Tetragonal LuAuP2 from first principles

This crystal was modelled from LuCuSb2 (P4/nmm) by replacing Sb by P, then replacing Cu by Au.

Method
Structure relaxed by r2SCAN in our DFT code. Relaxed separately: the hybrid HSE06 (our DFT code), PBEsol (our DFT code) and the machine-learned potential MACE-MPA-0.

Computing times, on virtual CPUs of a shared AMD EPYC server
Method | k-points | One run
r2SCAN (our DFT code) | 10×10×4 | 76 s on 1 CPU
r2SCAN (VASP) | 10×10×4 | not given
PBEsol (our DFT code) | 10×10×4 | 45 s on 1 CPU
r2SCAN (our DFT code, second run) | 10×10×4 | 52 s on 1 CPU
HSE06 (our DFT code) | 8×8×3 | 59 s on 4 CPUs
HISS (our DFT code) | 8×8×3 | 55 s on 4 CPUs
MACE-MPA-0 | n/a | under 1 s on 1 CPU
One run is the wall time to compute the 8-atom cell from scratch, at fixed geometry with those k-points, plus any analysis of its bands, orbitals and charges, which differs between methods.

A machine-learned potential finds that this structure, once disturbed, distorts and gains at least 76 meV per atom. The formation energy's elemental references include orthorhombic P. HSE06 tends to make a metal's bands too wide and its moments too large, so a GGA is often nearer to measurement. The density of states is a broadened average over interpolated bands, and can be 20% or more from the value at the Fermi level itself.

Properties
Method | Formation energy (eV/atom) | Volume per atom (Å³) | Density of states at E_F (states/eV per atom)
r2SCAN | −0.699 | 18.03 | 0.32
HSE06 | −0.686 | 18.07 | 0.19
PBEsol | −0.700 | 17.36 | 0.36
MACE-MPA-0 | −0.646 | 18.01 | n/a

It has no band gap in r2SCAN. It has none in HSE06 or HISS either.

Stability
At 0 K, PBEsol finds it unstable, with imaginary vibration at the zone centre (down to 77i cm⁻¹).

Structure
The crystal is tetragonal (P4/nmm). Its primitive cell in POSCAR format:
LuAuP2
1.0
3.8038 0 0
0 3.8038 0
0 0 9.9705
Au P Lu
2 4 2
Direct
0 0 0
0.5 0.5 0
0 0 0.5
0.5 0.5 0.5
0.5 0 0.8045
0 0.5 0.1955
0.5 0 0.2808
0 0.5 0.7192